Relaxed structures: SnCdS2

A uniaxial stress strained SnCdS2 along [100]. Positive strain is tensile. Indices refer to the conventional cell of the ordered crystal (P4/mmm). On the cubic axes of the simpler crystal in which Cd and Sn aren't told apart, [100] is of the type <110>. The atoms and the rest of the lattice relaxed, so that the only stress is the imposed one.

SnCdS2 (P4/mmm), +1% uniaxial strain along [100], relaxed in r2SCAN (VASP):
{"group": "Pmmm", "cell": {"a": 3.958, "b": 4.021, "c": 5.614}, "sites": [["Cd", "1h", 0.5, 0.5, 0.5], ["S", "1c", 0, 0, 0.5], ["S", "1f", 0.5, 0.5, 0], ["Sn", "1a", 0, 0, 0]]}

SnCdS2 (P4/mmm), +1% uniaxial strain along [100], relaxed in PBEsol (VASP):
{"group": "Pmmm", "cell": {"a": 3.915, "b": 3.979, "c": 5.551}, "sites": [["Cd", "1h", 0.5, 0.5, 0.5], ["S", "1c", 0, 0, 0.5], ["S", "1f", 0.5, 0.5, 0], ["Sn", "1a", 0, 0, 0]]}

SnCdS2 (P4/mmm), +2% uniaxial strain along [100], relaxed in r2SCAN (VASP):
{"group": "Pmmm", "cell": {"a": 3.937, "b": 4.061, "c": 5.608}, "sites": [["Cd", "1h", 0.5, 0.5, 0.5], ["S", "1c", 0, 0, 0.5], ["S", "1f", 0.5, 0.5, 0], ["Sn", "1a", 0, 0, 0]]}

SnCdS2 (P4/mmm), +2% uniaxial strain along [100], relaxed in PBEsol (VASP):
{"group": "Pmmm", "cell": {"a": 3.89, "b": 4.019, "c": 5.545}, "sites": [["Cd", "1h", 0.5, 0.5, 0.5], ["S", "1c", 0, 0, 0.5], ["S", "1f", 0.5, 0.5, 0], ["Sn", "1a", 0, 0, 0]]}

SnCdS2 (P4/mmm), +3% uniaxial strain along [100], relaxed in r2SCAN (VASP):
{"group": "Pmmm", "cell": {"a": 3.915, "b": 4.101, "c": 5.601}, "sites": [["Cd", "1h", 0.5, 0.5, 0.5], ["S", "1c", 0, 0, 0.5], ["S", "1f", 0.5, 0.5, 0], ["Sn", "1a", 0, 0, 0]]}

SnCdS2 (P4/mmm), +3% uniaxial strain along [100], relaxed in PBEsol (VASP):
{"group": "Pmmm", "cell": {"a": 3.864, "b": 4.058, "c": 5.54}, "sites": [["Cd", "1h", 0.5, 0.5, 0.5], ["S", "1c", 0, 0, 0.5], ["S", "1f", 0.5, 0.5, 0], ["Sn", "1a", 0, 0, 0]]}

SnCdS2 (P4/mmm), +3% uniaxial strain along [100], other dimensions held, relaxed in r2SCAN (VASP):
{"group": "Pmmm", "cell": {"a": 3.981, "b": 4.101, "c": 5.62}, "sites": [["Cd", "1h", 0.5, 0.5, 0.5], ["S", "1c", 0, 0, 0.5], ["S", "1f", 0.5, 0.5, 0], ["Sn", "1a", 0, 0, 0]]}

SnCdS2 (P4/mmm), +3% uniaxial strain along [100], other dimensions held, relaxed in PBEsol (VASP):
{"group": "Pmmm", "cell": {"a": 3.94, "b": 4.058, "c": 5.555}, "sites": [["Cd", "1h", 0.5, 0.5, 0.5], ["S", "1c", 0, 0, 0.5], ["S", "1f", 0.5, 0.5, 0], ["Sn", "1a", 0, 0, 0]]}
